Relaxed structures: LuTiGe

In LuTiGe, every Ge atom was replaced by Si, Ga or Sn. Each began in the structure of LuTiGe, and the atoms and the lattice relaxed within its symmetry.

LuTiGe (P4/nmm), relaxed in r2SCAN (our DFT code):
{"group": "P4/nmm", "origin": 2, "cell": {"a": 3.991, "c": 7.466}, "sites": [["Ge", "2c", 0.25, 0.25, 0.2535], ["Lu", "2c", 0.25, 0.25, 0.6579], ["Ti", "2a", 0.25, 0.75, 0]]}

LuTiGe (P4/nmm), relaxed in PBEsol (our DFT code):
{"group": "P4/nmm", "origin": 2, "cell": {"a": 3.951, "c": 7.41}, "sites": [["Ge", "2c", 0.25, 0.25, 0.2528], ["Lu", "2c", 0.25, 0.25, 0.6563], ["Ti", "2a", 0.25, 0.75, 0]]}

LuTiGe (P4/nmm), relaxed in N12 (VASP):
{"group": "P4/nmm", "origin": 2, "cell": {"a": 3.955, "c": 7.405}, "sites": [["Ge", "2c", 0.25, 0.25, 0.247], ["Lu", "2c", 0.25, 0.25, 0.6531], ["Ti", "2a", 0.25, 0.75, 0]]}

LuTiGe (P4/nmm), relaxed in LDA (VASP):
{"group": "P4/nmm", "origin": 2, "cell": {"a": 3.911, "c": 7.364}, "sites": [["Ge", "2c", 0.25, 0.25, 0.2541], ["Lu", "2c", 0.25, 0.25, 0.6563], ["Ti", "2a", 0.25, 0.75, 0]]}

LuTiGe (P4/nmm), relaxed in r2SCAN+SOC (our DFT code):
{"group": "P4/nmm", "origin": 2, "cell": {"a": 3.988, "c": 7.458}, "sites": [["Ge", "2c", 0.25, 0.25, 0.254], ["Lu", "2c", 0.25, 0.25, 0.6578], ["Ti", "2a", 0.25, 0.75, 0]]}

LuTiGe (P4/nmm), relaxed in HISS (our DFT code):
{"group": "P4/nmm", "origin": 2, "cell": {"a": 4.001, "c": 7.446}, "sites": [["Ge", "2c", 0.25, 0.25, 0.2486], ["Lu", "2c", 0.25, 0.25, 0.6579], ["Ti", "2a", 0.25, 0.75, 0]]}

LuTiGe (P4/nmm), relaxed in HSE06 (our DFT code):
{"group": "P4/nmm", "origin": 2, "cell": {"a": 4.009, "c": 7.472}, "sites": [["Ge", "2c", 0.25, 0.25, 0.2491], ["Lu", "2c", 0.25, 0.25, 0.6582], ["Ti", "2a", 0.25, 0.75, 0]]}

LuTiSi (P4/nmm), relaxed in PBEsol (our DFT code):
{"group": "P4/nmm", "origin": 2, "cell": {"a": 3.928, "c": 7.328}, "sites": [["Lu", "2c", 0.25, 0.25, 0.655], ["Si", "2c", 0.25, 0.25, 0.2476], ["Ti", "2a", 0.25, 0.75, 0]]}

LuTiSi (P4/nmm), relaxed in LDA (VASP):
{"group": "P4/nmm", "origin": 2, "cell": {"a": 3.888, "c": 7.283}, "sites": [["Lu", "2c", 0.25, 0.25, 0.655], ["Si", "2c", 0.25, 0.25, 0.2489], ["Ti", "2a", 0.25, 0.75, 0]]}

LuTiSi (P4/nmm), relaxed in r2SCAN+SOC (our DFT code):
{"group": "P4/nmm", "origin": 2, "cell": {"a": 3.969, "c": 7.36}, "sites": [["Lu", "2c", 0.25, 0.25, 0.6559], ["Si", "2c", 0.25, 0.25, 0.2476], ["Ti", "2a", 0.25, 0.75, 0]]}

LuTiSi (P4/nmm), relaxed in HSE06 (our DFT code):
{"group": "P4/nmm", "origin": 2, "cell": {"a": 3.986, "c": 7.381}, "sites": [["Lu", "2c", 0.25, 0.25, 0.6567], ["Si", "2c", 0.25, 0.25, 0.243], ["Ti", "2a", 0.25, 0.75, 0]]}

LuTiGa (P4/nmm), relaxed in PBEsol (our DFT code):
{"group": "P4/nmm", "origin": 2, "cell": {"a": 3.993, "c": 7.465}, "sites": [["Ga", "2c", 0.25, 0.25, 0.2501], ["Lu", "2c", 0.25, 0.25, 0.6558], ["Ti", "2a", 0.25, 0.75, 0]]}

LuTiGa (P4/nmm), relaxed in LDA (VASP):
{"group": "P4/nmm", "origin": 2, "cell": {"a": 3.943, "c": 7.386}, "sites": [["Ga", "2c", 0.25, 0.25, 0.2512], ["Lu", "2c", 0.25, 0.25, 0.6553], ["Ti", "2a", 0.25, 0.75, 0]]}

LuTiGa (P4/nmm), relaxed in r2SCAN+SOC (our DFT code):
{"group": "P4/nmm", "origin": 2, "cell": {"a": 4.028, "c": 7.521}, "sites": [["Ga", "2c", 0.25, 0.25, 0.2501], ["Lu", "2c", 0.25, 0.25, 0.6571], ["Ti", "2a", 0.25, 0.75, 0]]}

LuTiGa (P4/nmm), relaxed in HSE06 (our DFT code):
{"group": "P4/nmm", "origin": 2, "cell": {"a": 4.067, "c": 7.531}, "sites": [["Ga", "2c", 0.25, 0.25, 0.2447], ["Lu", "2c", 0.25, 0.25, 0.6581], ["Ti", "2a", 0.25, 0.75, 0]]}

LuTiSn (P4/nmm), relaxed in PBEsol (our DFT code):
{"group": "P4/nmm", "origin": 2, "cell": {"a": 4.167, "c": 7.683}, "sites": [["Lu", "2c", 0.25, 0.25, 0.6646], ["Sn", "2c", 0.25, 0.25, 0.2586], ["Ti", "2a", 0.25, 0.75, 0]]}

LuTiSn (P4/nmm), relaxed in N12 (VASP):
{"group": "P4/nmm", "origin": 2, "cell": {"a": 4.166, "c": 7.725}, "sites": [["Lu", "2c", 0.25, 0.25, 0.6576], ["Sn", "2c", 0.25, 0.25, 0.2524], ["Ti", "2a", 0.25, 0.75, 0]]}

LuTiSn (P4/nmm), relaxed in LDA (VASP):
{"group": "P4/nmm", "origin": 2, "cell": {"a": 4.125, "c": 7.634}, "sites": [["Lu", "2c", 0.25, 0.25, 0.6651], ["Sn", "2c", 0.25, 0.25, 0.2598], ["Ti", "2a", 0.25, 0.75, 0]]}

LuTiSn (P4/nmm), relaxed in r2SCAN+SOC (our DFT code):
{"group": "P4/nmm", "origin": 2, "cell": {"a": 4.209, "c": 7.742}, "sites": [["Lu", "2c", 0.25, 0.25, 0.6666], ["Sn", "2c", 0.25, 0.25, 0.2593], ["Ti", "2a", 0.25, 0.75, 0]]}

LuTiSn (P4/nmm), relaxed in HISS (our DFT code):
{"group": "P4/nmm", "origin": 2, "cell": {"a": 4.219, "c": 7.724}, "sites": [["Lu", "2c", 0.25, 0.25, 0.6648], ["Sn", "2c", 0.25, 0.25, 0.2539], ["Ti", "2a", 0.25, 0.75, 0]]}

LuTiSn (P4/nmm), relaxed in HSE06 (our DFT code):
{"group": "P4/nmm", "origin": 2, "cell": {"a": 4.225, "c": 7.75}, "sites": [["Lu", "2c", 0.25, 0.25, 0.666], ["Sn", "2c", 0.25, 0.25, 0.2548], ["Ti", "2a", 0.25, 0.75, 0]]}

LuTiSi (P4/nmm), held on the lattice of LuTiGe, relaxed in r2SCAN (our DFT code):
{"group": "P4/nmm", "origin": 2, "cell": {"a": 3.991, "c": 7.468}, "sites": [["Lu", "2c", 0.25, 0.25, 0.6577], ["Si", "2c", 0.25, 0.25, 0.2461], ["Ti", "2a", 0.25, 0.75, 0]]}

LuTiSi (P4/nmm), held on the lattice of LuTiGe, relaxed in PBEsol (our DFT code):
{"group": "P4/nmm", "origin": 2, "cell": {"a": 3.951, "c": 7.41}, "sites": [["Lu", "2c", 0.25, 0.25, 0.6562], ["Si", "2c", 0.25, 0.25, 0.2462], ["Ti", "2a", 0.25, 0.75, 0]]}

LuTiSi (P4/nmm), held on the lattice of LuTiGe, relaxed in LDA (VASP):
{"group": "P4/nmm", "origin": 2, "cell": {"a": 3.91, "c": 7.365}, "sites": [["Lu", "2c", 0.25, 0.25, 0.6561], ["Si", "2c", 0.25, 0.25, 0.2476], ["Ti", "2a", 0.25, 0.75, 0]]}

LuTiSi (P4/nmm), held on the lattice of LuTiGe, relaxed in r2SCAN+SOC (our DFT code):
{"group": "P4/nmm", "origin": 2, "cell": {"a": 3.988, "c": 7.458}, "sites": [["Lu", "2c", 0.25, 0.25, 0.6575], ["Si", "2c", 0.25, 0.25, 0.2465], ["Ti", "2a", 0.25, 0.75, 0]]}

LuTiSi (P4/nmm), held on the lattice of LuTiGe, relaxed in HSE06 (our DFT code):
{"group": "P4/nmm", "origin": 2, "cell": {"a": 4.009, "c": 7.472}, "sites": [["Lu", "2c", 0.25, 0.25, 0.6584], ["Si", "2c", 0.25, 0.25, 0.2415], ["Ti", "2a", 0.25, 0.75, 0]]}
